Relaxed structures: Co

Films of Co with (110) faces were cut to different thicknesses. Each has the bulk's composition, and bare surfaces. The in-plane lattice was held at the bulk's, and all atoms relaxed.

The (110) surface of Co (Fm-3m), 3.7 Å film, spin-polarized, relaxed in PBEsol (VASP):
3
Lattice="2.4487 0 0 0 3.4631 0 0 0 15.4487" pbc="T T F"
Co 1.224 1.732 6.599
Co 0 0 7.724
Co 1.224 1.732 8.85

The (110) surface of Co (Fm-3m), 6.1 Å film, spin-polarized, relaxed in PBEsol (VASP):
5
Lattice="2.4487 0 0 0 3.4631 0 0 0 17.8974" pbc="T T F"
Co 1.224 1.732 6.612
Co 0 0 7.684
Co 1.224 1.732 8.949
Co 0 0 10.214
Co 1.224 1.732 11.285

The (110) surface of Co (Fm-3m), 8.6 Å film, spin-polarized, relaxed in PBEsol (VASP):
7
Lattice="2.4487 0 0 0 3.4631 0 0 0 20.3461" pbc="T T F"
Co 1.224 1.732 6.616
Co 0 0 7.676
Co 1.224 1.732 8.941
Co 0 0 10.173
Co 1.224 1.732 11.405
Co 0 0 12.67
Co 1.224 1.732 13.731

The (110) surface of Co (Fm-3m), 11.0 Å film, spin-polarized, relaxed in PBEsol (VASP):
9
Lattice="2.4487 0 0 0 3.4631 0 0 0 22.7948" pbc="T T F"
Co 1.224 1.732 6.614
Co 0 0 7.678
Co 1.224 1.732 8.948
Co 0 0 10.166
Co 1.224 1.732 11.397
Co 0 0 12.629
Co 1.224 1.732 13.847
Co 0 0 15.117
Co 1.224 1.732 16.181
